Relaxed structures: GaB5N4As2

Hydrostatic pressure was applied to GaB5N4As2. The atoms and the lattice relaxed at each pressure.

GaB5N4As2 (P3m1), unstable to distortion according to a learned potential, relaxed in LDA (CP2K):
{"group": "P3m1", "cell": {"a": 2.55, "c": 23.698}, "sites": [["As", "1b", "1/3", "2/3", 0.3108], ["As", "1c", "2/3", "1/3", 0.0195], ["B", "1a", 0, 0, 0.2409], ["B", "1a", 0, 0, 0.4525], ["B", "1a", 0, 0, 0.5906], ["B", "1a", 0, 0, 0.7288], ["B", "1a", 0, 0, 0.8674], ["Ga", "1a", 0, 0, 0.1507], ["N", "1b", "1/3", "2/3", 0.5905], ["N", "1b", "1/3", "2/3", 0.8671], ["N", "1c", "2/3", "1/3", 0.4525], ["N", "1c", "2/3", "1/3", 0.7287]]}

GaB5N4As2 (P3m1), at 2 GPa, relaxed in rev-vdW-DF2 (VASP):
{"group": "P3m1", "cell": {"a": 2.57, "c": 23.025}, "sites": [["As", "1b", "1/3", "2/3", 0.3147], ["As", "1c", "2/3", "1/3", 0.0137], ["B", "1a", 0, 0, 0.2418], ["B", "1a", 0, 0, 0.4557], ["B", "1a", 0, 0, 0.592], ["B", "1a", 0, 0, 0.7285], ["B", "1a", 0, 0, 0.865], ["Ga", "1a", 0, 0, 0.1482], ["N", "1b", "1/3", "2/3", 0.5918], ["N", "1b", "1/3", "2/3", 0.8647], ["N", "1c", "2/3", "1/3", 0.4557], ["N", "1c", "2/3", "1/3", 0.7283]]}

GaB5N4As2 (P3m1), at 2 GPa, relaxed in LDA (CP2K):
{"group": "P3m1", "cell": {"a": 2.543, "c": 22.765}, "sites": [["As", "1b", "1/3", "2/3", 0.314], ["As", "1c", "2/3", "1/3", 0.0153], ["B", "1a", 0, 0, 0.2413], ["B", "1a", 0, 0, 0.455], ["B", "1a", 0, 0, 0.5917], ["B", "1a", 0, 0, 0.7287], ["B", "1a", 0, 0, 0.8658], ["Ga", "1a", 0, 0, 0.1478], ["N", "1b", "1/3", "2/3", 0.5915], ["N", "1b", "1/3", "2/3", 0.8655], ["N", "1c", "2/3", "1/3", 0.455], ["N", "1c", "2/3", "1/3", 0.7285]]}

GaB5N4As2 (P3m1), at 4 GPa, relaxed in rev-vdW-DF2 (VASP):
{"group": "P3m1", "cell": {"a": 2.564, "c": 22.427}, "sites": [["As", "1b", "1/3", "2/3", 0.3164], ["As", "1c", "2/3", "1/3", 0.0116], ["B", "1a", 0, 0, 0.2417], ["B", "1a", 0, 0, 0.4571], ["B", "1a", 0, 0, 0.5927], ["B", "1a", 0, 0, 0.7284], ["B", "1a", 0, 0, 0.8642], ["Ga", "1a", 0, 0, 0.146], ["N", "1b", "1/3", "2/3", 0.5926], ["N", "1b", "1/3", "2/3", 0.8639], ["N", "1c", "2/3", "1/3", 0.4571], ["N", "1c", "2/3", "1/3", 0.7282]]}

GaB5N4As2 (P3m1), at 4 GPa, relaxed in LDA (CP2K):
{"group": "P3m1", "cell": {"a": 2.537, "c": 22.174}, "sites": [["As", "1b", "1/3", "2/3", 0.316], ["As", "1c", "2/3", "1/3", 0.0126], ["B", "1a", 0, 0, 0.2416], ["B", "1a", 0, 0, 0.4566], ["B", "1a", 0, 0, 0.5925], ["B", "1a", 0, 0, 0.7285], ["B", "1a", 0, 0, 0.8647], ["Ga", "1a", 0, 0, 0.1458], ["N", "1b", "1/3", "2/3", 0.5924], ["N", "1b", "1/3", "2/3", 0.8644], ["N", "1c", "2/3", "1/3", 0.4566], ["N", "1c", "2/3", "1/3", 0.7284]]}

GaB5N4As2 (P3m1), at 8 GPa, relaxed in rev-vdW-DF2 (VASP):
{"group": "P3m1", "cell": {"a": 2.552, "c": 21.62}, "sites": [["As", "1b", "1/3", "2/3", 0.319], ["As", "1c", "2/3", "1/3", 0.0086], ["B", "1a", 0, 0, 0.2418], ["B", "1a", 0, 0, 0.459], ["B", "1a", 0, 0, 0.5936], ["B", "1a", 0, 0, 0.7283], ["B", "1a", 0, 0, 0.8631], ["Ga", "1a", 0, 0, 0.1433], ["N", "1b", "1/3", "2/3", 0.5935], ["N", "1b", "1/3", "2/3", 0.8627], ["N", "1c", "2/3", "1/3", 0.4591], ["N", "1c", "2/3", "1/3", 0.7281]]}

GaB5N4As2 (P3m1), at 8 GPa, relaxed in LDA (CP2K):
{"group": "P3m1", "cell": {"a": 2.526, "c": 21.39}, "sites": [["As", "1b", "1/3", "2/3", 0.3189], ["As", "1c", "2/3", "1/3", 0.0091], ["B", "1a", 0, 0, 0.242], ["B", "1a", 0, 0, 0.4587], ["B", "1a", 0, 0, 0.5936], ["B", "1a", 0, 0, 0.7282], ["B", "1a", 0, 0, 0.8632], ["Ga", "1a", 0, 0, 0.1433], ["N", "1b", "1/3", "2/3", 0.5934], ["N", "1b", "1/3", "2/3", 0.8628], ["N", "1c", "2/3", "1/3", 0.4588], ["N", "1c", "2/3", "1/3", 0.728]]}
